Relaxed structures: ScInZnSe3

One point defect at a time was put into ScInZnSe3: In-on-Zn antisite; In vacancy. The perfect cell has 36 atoms. Its lattice was held, and the atoms relaxed.

ScInZnSe3 (Cmcm), relaxed in r2SCAN (our DFT code):
{"group": "Cmcm", "cell": {"a": 3.94, "b": 14.508, "c": 10.435}, "sites": [["In", "4c", 0, 0.2492, 0.75], ["Sc", "4a", 0, 0, 0], ["Se", "4c", 0, 0.0666, 0.25], ["Se", "8f", 0, 0.3748, 0.0535], ["Zn", "4c", 0, 0.4629, 0.25]]}

ScInZnSe3 (Cmcm), relaxed in LDA (CP2K):
{"group": "Cmcm", "cell": {"a": 3.853, "b": 13.907, "c": 10.119}, "sites": [["In", "4c", 0, 0.2479, 0.75], ["Sc", "4a", 0, 0, 0], ["Se", "4c", 0, 0.0717, 0.25], ["Se", "8f", 0, 0.369, 0.0515], ["Zn", "4c", 0, 0.4632, 0.25]]}

A neutral In-on-Zn antisite in ScInZnSe3 (Cmcm), 36-atom cell, relaxed in r2SCAN (our DFT code):
{"group": "Amm2", "cell": {"a": 10.435, "b": 11.821, "c": 14.508}, "sites": [["In", "2a", 0, 0, 0.0885], ["In", "2b", 0.5, 0, 0.5817], ["In", "2b", 0.5, 0, 0.8817], ["In", "4d", 0, 0.1649, 0.583], ["In", "4e", 0.5, 0.1737, 0.0854], ["Sc", "4c", 0.2507, 0, 0.3332], ["Sc", "8f", 0.2448, 0.1701, 0.8326], ["Se", "2a", 0, 0, 0.3987], ["Se", "2b", 0.5, 0, 0.2649], ["Se", "4c", 0.1974, 0, 0.7084], ["Se", "4c", 0.2841, 0, 0.9619], ["Se", "4d", 0, 0.1681, 0.8992], ["Se", "4e", 0.5, 0.171, 0.763], ["Se", "8f", 0.1965, 0.1658, 0.2062], ["Se", "8f", 0.3019, 0.1663, 0.4581], ["Zn", "2a", 0, 0, 0.7954], ["Zn", "4d", 0, 0.1659, 0.2948], ["Zn", "4e", 0.5, 0.1646, 0.3719]]}

A neutral In-on-Zn antisite in ScInZnSe3 (Cmcm), 36-atom cell, relaxed in PBEsol (our DFT code):
{"group": "Amm2", "cell": {"a": 10.219, "b": 11.657, "c": 14.133}, "sites": [["In", "2a", 0, 0, 0.0888], ["In", "2b", 0.5, 0, 0.5796], ["In", "2b", 0.5, 0, 0.8783], ["In", "4d", 0, 0.1651, 0.5858], ["In", "4e", 0.5, 0.1705, 0.0806], ["Sc", "4c", 0.2507, 0, 0.3335], ["Sc", "8f", 0.2459, 0.1701, 0.8331], ["Se", "2a", 0, 0, 0.4033], ["Se", "2b", 0.5, 0, 0.2607], ["Se", "4c", 0.1997, 0, 0.7051], ["Se", "4c", 0.2823, 0, 0.9667], ["Se", "4d", 0, 0.1682, 0.9038], ["Se", "4e", 0.5, 0.1733, 0.7568], ["Se", "8f", 0.1984, 0.1658, 0.2025], ["Se", "8f", 0.3001, 0.1663, 0.4628], ["Zn", "2a", 0, 0, 0.7967], ["Zn", "4d", 0, 0.1658, 0.2957], ["Zn", "4e", 0.5, 0.1645, 0.3715]]}

A neutral In-on-Zn antisite in ScInZnSe3 (Cmcm), 36-atom cell, relaxed in LDA (CP2K):
{"group": "Amm2", "cell": {"a": 10.119, "b": 11.56, "c": 13.907}, "sites": [["In", "2a", 0, 0, 0.0887], ["In", "2b", 0.5, 0, 0.5796], ["In", "2b", 0.5, 0, 0.8777], ["In", "4d", 0, 0.1652, 0.5857], ["In", "4e", 0.5, 0.1703, 0.0801], ["Sc", "4c", 0.2507, 0, 0.3336], ["Sc", "8f", 0.2461, 0.1699, 0.833], ["Se", "2a", 0, 0, 0.4051], ["Se", "2b", 0.5, 0, 0.2591], ["Se", "4c", 0.1995, 0, 0.7037], ["Se", "4c", 0.2822, 0, 0.9685], ["Se", "4d", 0, 0.1681, 0.9056], ["Se", "4e", 0.5, 0.1736, 0.7551], ["Se", "8f", 0.1981, 0.1658, 0.2012], ["Se", "8f", 0.3005, 0.1664, 0.4642], ["Zn", "2a", 0, 0, 0.7973], ["Zn", "4d", 0, 0.1659, 0.2965], ["Zn", "4e", 0.5, 0.1645, 0.3706]]}

A neutral In vacancy in ScInZnSe3 (Cmcm), 36-atom cell, relaxed in r2SCAN (our DFT code):
{"group": "Amm2", "cell": {"a": 10.435, "b": 11.821, "c": 14.508}, "sites": [["In", "2a", 0, 0, 0.088], ["In", "4d", 0, 0.1667, 0.5882], ["In", "4e", 0.5, 0.1882, 0.0785], ["Sc", "4c", 0.2531, 0, 0.3371], ["Sc", "8f", 0.2508, 0.1657, 0.832], ["Se", "2a", 0, 0, 0.406], ["Se", "2b", 0.5, 0, 0.265], ["Se", "4c", 0.1928, 0, 0.7075], ["Se", "4c", 0.3067, 0, 0.9558], ["Se", "4d", 0, 0.1655, 0.9029], ["Se", "4e", 0.5, 0.1674, 0.7619], ["Se", "8f", 0.1928, 0.164, 0.2098], ["Se", "8f", 0.3047, 0.1711, 0.4569], ["Zn", "2a", 0, 0, 0.7987], ["Zn", "2b", 0.5, 0, 0.8649], ["Zn", "4d", 0, 0.1661, 0.302], ["Zn", "4e", 0.5, 0.1674, 0.3674]]}

A neutral In vacancy in ScInZnSe3 (Cmcm), 36-atom cell, relaxed in PBEsol (our DFT code):
{"group": "Amm2", "cell": {"a": 10.219, "b": 11.657, "c": 14.133}, "sites": [["In", "2a", 0, 0, 0.0883], ["In", "4d", 0, 0.1669, 0.5894], ["In", "4e", 0.5, 0.1788, 0.0775], ["Sc", "4c", 0.253, 0, 0.3373], ["Sc", "8f", 0.2508, 0.1663, 0.8321], ["Se", "2a", 0, 0, 0.4095], ["Se", "2b", 0.5, 0, 0.2609], ["Se", "4c", 0.1947, 0, 0.7037], ["Se", "4c", 0.3054, 0, 0.9607], ["Se", "4d", 0, 0.1656, 0.9069], ["Se", "4e", 0.5, 0.1674, 0.7581], ["Se", "8f", 0.1949, 0.1642, 0.2051], ["Se", "8f", 0.3023, 0.1709, 0.4606], ["Zn", "2a", 0, 0, 0.7991], ["Zn", "2b", 0.5, 0, 0.8643], ["Zn", "4d", 0, 0.1661, 0.3018], ["Zn", "4e", 0.5, 0.1678, 0.3677]]}

A neutral In vacancy in ScInZnSe3 (Cmcm), 36-atom cell, relaxed in LDA (CP2K):
{"group": "Amm2", "cell": {"a": 10.119, "b": 11.56, "c": 13.907}, "sites": [["In", "2a", 0, 0, 0.0879], ["In", "4d", 0, 0.167, 0.589], ["In", "4e", 0.5, 0.1795, 0.078], ["Sc", "4c", 0.2532, 0, 0.3375], ["Sc", "8f", 0.2507, 0.1661, 0.8321], ["Se", "2a", 0, 0, 0.4107], ["Se", "2b", 0.5, 0, 0.2595], ["Se", "4c", 0.1949, 0, 0.7017], ["Se", "4c", 0.3053, 0, 0.9623], ["Se", "4d", 0, 0.1655, 0.9079], ["Se", "4e", 0.5, 0.1672, 0.757], ["Se", "8f", 0.195, 0.1641, 0.2037], ["Se", "8f", 0.3023, 0.1709, 0.4623], ["Zn", "2a", 0, 0, 0.7989], ["Zn", "2b", 0.5, 0, 0.8644], ["Zn", "4d", 0, 0.1662, 0.302], ["Zn", "4e", 0.5, 0.1677, 0.3675]]}
